Relaxed structures: AlSb

Films of AlSb with (100) faces were cut to different thicknesses. Each has the bulk's composition, and bare surfaces. The in-plane lattice was held at the bulk's, and all atoms relaxed.

AlSb (P42/mnm), relaxed in PBEsol:
{"group": "P4_2/mnm", "cell": {"a": 7.499, "c": 4.368}, "sites": [["Al", "4f", 0.1723, 0.1723, 0], ["Sb", "4g", 0.1857, 0.8143, 0]]}

The (100) surface of AlSb (P42/mnm), 7.5 Å film, relaxed in PBEsol:
8
Lattice="7.5007 0 0 0 4.3669 0 0 0 17.9136" pbc="T T F"
Sb 6.279 0 7.025
Sb 2.529 2.183 7.025
Al 1.281 0 8.07
Al 5.032 2.183 8.069
Al 6.219 0 9.844
Al 2.469 2.183 9.844
Sb 1.222 0 10.889
Sb 4.972 2.183 10.889

The (100) surface of AlSb (P42/mnm), 7.5 Å film, relaxed in r2SCAN:
8
Lattice="7.5213 0 0 0 4.3811 0 0 0 17.9136" pbc="T T F"
Sb 6.259 0 7.036
Sb 2.499 2.191 7.036
Al 1.252 0 8.05
Al 5.012 2.191 8.05
Al 6.27 0 9.864
Al 2.509 2.191 9.864
Sb 1.262 0 10.878
Sb 5.023 2.191 10.878

The (100) surface of AlSb (P42/mnm), 11.2 Å film, relaxed in PBEsol:
12
Lattice="7.5007 0 0 0 4.3669 0 0 0 21.663" pbc="T T F"
Sb 2.423 2.183 6.912
Sb 6.243 0 7.25
Al 1.375 0 7.981
Al 4.82 2.183 7.978
Al 6.245 0 9.951
Sb 1.298 0 10.766
Sb 5.048 2.183 10.897
Al 2.495 2.183 11.712
Al 1.069 0 13.685
Al 5.125 2.183 13.682
Sb 2.492 2.183 14.413
Sb 6.173 0 14.751

The (100) surface of AlSb (P42/mnm), 15.0 Å film, relaxed in PBEsol:
16
Lattice="7.5007 0 0 0 4.3669 0 0 0 25.4124" pbc="T T F"
Sb 2.378 2.183 7.051
Sb 6.313 0 7.378
Al 4.838 2.183 7.895
Al 1.437 0 8.254
Al 5.911 0 10.06
Sb 0.932 0 10.928
Sb 4.62 2.183 10.966
Al 2.07 2.183 11.871
Al 5.431 2.183 13.541
Sb 2.881 2.183 14.446
Sb 6.569 0 14.484
Al 1.59 0 15.353
Al 6.064 0 17.158
Al 2.663 2.183 17.518
Sb 1.188 0 18.034
Sb 5.123 2.183 18.361

The (100) surface of AlSb (P42/mnm), 18.7 Å film, relaxed in PBEsol:
20
Lattice="7.5007 0 0 0 4.3669 0 0 0 29.1618" pbc="T T F"
Sb 2.442 2.183 7.174
Sb 6.373 0 7.492
Al 4.903 2.183 8.01
Al 1.495 0 8.371
Al 5.992 0 10.179
Sb 1.013 0 11.041
Sb 4.696 2.183 11.085
Al 2.145 2.183 12.003
Al 5.445 2.183 13.678
Sb 6.651 0 14.581
Sb 2.901 2.183 14.58
Al 1.695 0 15.484
Al 5.895 0 17.159
Sb 0.946 0 18.077
Sb 4.764 2.183 18.121
Al 2.241 2.183 18.983
Al 5.245 2.183 20.791
Al 1.152 0 21.152
Sb 2.623 2.183 21.67
Sb 6.192 0 21.988
